Relaxed structures from a DFT study of Si (Fd-3m) with Tl on 3.12% of the Si sites (1.5×10²¹ cm⁻³); periodic array of neutral dopants, at the undoped r2SCAN lattice

They can include metastable forms, forms that only their symmetry keeps from distorting, and reference structures, such as a clean host or a free molecule. Many lattices were held, and may come from another functional.

A doped cell (TlSi31), relaxed in r2SCAN on the undoped crystal's lattice:
{"group": "I-43m", "cell": {"a": 10.889}, "sites": [["Si", "6b", 0, 0, 0.5], ["Si", "8c", 0.1344, 0.1344, 0.8656], ["Si", "24g", 0.0007, 0.2524, 0.7476], ["Si", "24g", 0.1233, 0.1233, 0.3747], ["Tl", "2a", 0, 0, 0]]}
